Orthorhombic HfZr2SiO8 from first principles

HfZr2SiO8 was derived from HfZr2TiO8 (Pmm2; itself made from HfO2 by substitution) by replacing Ti by Si.

The geometry is from PBEsol (Quantum ESPRESSO, 80 Ry cutoff) under symmetry constraints. Single-point runs followed with r2SCAN+rVV10 (VASP). Values from the machine-learned potential SevenNet-0+D3(BJ) follow a separate relaxation.

Computing times, on virtual CPUs of a shared server
Method | k-points | One run
PBEsol (Quantum ESPRESSO) | 7×7×3 | 2.4 min on 6 CPUs
r2SCAN+rVV10 (VASP) | 7×7×3 | not given
SevenNet-0+D3(BJ) | n/a | under 1 s on 1 CPU
One run is the wall time to compute the 12-atom cell from scratch, at fixed geometry with those k-points, plus any analysis of its bands, orbitals and charges, which differs between methods.

A machine-learned potential finds that this structure, once disturbed, distorts and gains at least 230 meV per atom.

Orthorhombic, Pmm2 (No. 25), with a = 3.457 Å, b = 3.469 Å, c = 10.501 Å
O 1b (0, 1/2, 0.3491), 1c (1/2, 0, 0.4086), 1c (1/2, 0, 0.1529), 1b (0, 1/2, 0.0939), 1b (0, 1/2, 0.8245), 1c (1/2, 0, 0.9015), 1c (1/2, 0, 0.6735), 1b (0, 1/2, 0.5968)
Si 1d (1/2, 1/2, 0.7484)
Zr 1d (1/2, 1/2, 0.2505), 1a (0, 0, 0.9963)
Hf 1a (0, 0, 0.5040)

Property | Method and value
Band gap (eV) | PBEsol gives 1.83, r2SCAN+rVV10 gives 2.42
Formation energy (eV/atom) | PBEsol gives −3.056, SevenNet-0+D3(BJ) gives −3.022
Volume per atom (Å³) | PBEsol gives 10.49, SevenNet-0+D3(BJ) gives 10.66
Harmonic-mean electron mass (m_e) | r2SCAN+rVV10 gives 0.427
Harmonic-mean hole mass (m_e) | r2SCAN+rVV10 gives 1.42

In PBEsol the gap is direct; the valence edge is mainly O p; the conduction edge is mainly Si s and O p.

At 0 K, SevenNet-0+D3(BJ) finds it unstable, with imaginary vibration at the zone centre (down to 264i cm⁻¹).